Computed properties of MoCo3Ni4 (I4/mmm)

The starting structure is a calculated one from the Alexandria database (agm003551852).

How was it computed?
Structure relaxed by r2SCAN in the program VASP. Relaxed separately: PBEsol (VASP) and the machine-learned potential PET-OMat-S.

Computing times, on virtual CPUs of a shared AMD EPYC server
Method | k-points | One run
r2SCAN (VASP) | 11×11×11 | not given
r2SCAN (GPAW) | 11×11×11 | 63 min on 8 CPUs
PBEsol (VASP) | 11×11×11 | not given
TASK (VASP) | 11×11×11 | not given
PET-OMat-S | n/a | under 1 s on 1 CPU
PBEsol+DMFT (w2dynamics) | 10×10×10 | not given
One run is the wall time to compute the 8-atom cell from scratch, at fixed geometry with those k-points, plus any analysis of its bands, orbitals and charges, which differs between methods. DMFT's k-points and times are for primitive cells, which can have fewer atoms, and one run covers its bands and all the iterations of its loop.

r2SCAN tends to overstate a metal's moments. The density of states is a broadened average over interpolated bands, and can be 20% or more from the value at the Fermi level itself. Bulk MoCo3Ni4 was computed with parallel spins. At its relaxed geometry under PBEsol, the lower of two antiparallel starts ends about 15 meV per magnetic atom higher, and no other order was tried. That test may not hold for r2SCAN, which finds much larger moments.

What does the calculation predict?
Property | Method and value
Formation energy (eV/atom) | r2SCAN gives 0.041, PBEsol gives −0.001, PET-OMat-S gives 0.002
Spin moment per atom (μB) | r2SCAN gives 0.86, PBEsol gives 0.58
Volume per atom (Å³) | r2SCAN gives 11.18, PBEsol gives 10.87, PET-OMat-S gives 11.30
Bulk modulus (GPa) | PET-OMat-S gives 211
Density of states within 0.4 eV of E_F (states/eV per atom) | r2SCAN gives 0.85, PBEsol gives 1.19

It has no band gap in r2SCAN, and the states at the Fermi level are mainly Co d and Ni d. Dynamical mean-field theory (PBEsol+DMFT in w2dynamics; U = 7.3 eV and J = 0.88 eV on Co d; U = 3.2 eV and J = 0.53 eV on Mo d; U = 8.5 eV and J = 0.93 eV on Ni d) describes the paramagnet at 600 K. Such results depend on U and J. The paramagnet is a metal whose quasiparticles are damped, so its mass enhancement is rough. It has a mass enhancement of 2.6 and unscreened d moments of up to 1.1 μB.

What is known of its stability?
At 0 K, PET-OMat-S finds no imaginary vibration in a supercell of 32 atoms. In r2SCAN it is unstable against its elements.

Where are the atoms?
data_MoCo3Ni4
_symmetry_space_group_name_H-M 'I4/mmm'
_symmetry_Int_Tables_number 139
_cell_length_a 3.484
_cell_length_b 3.484
_cell_length_c 14.738
_cell_angle_alpha 90
_cell_angle_beta 90
_cell_angle_gamma 90
loop_
_atom_site_label
_atom_site_fract_x
_atom_site_fract_y
_atom_site_fract_z
Co1 0 0 0.5
Co2 0 0 0.2519
Ni1 0 0.5 0.1268
Mo1 0 0 0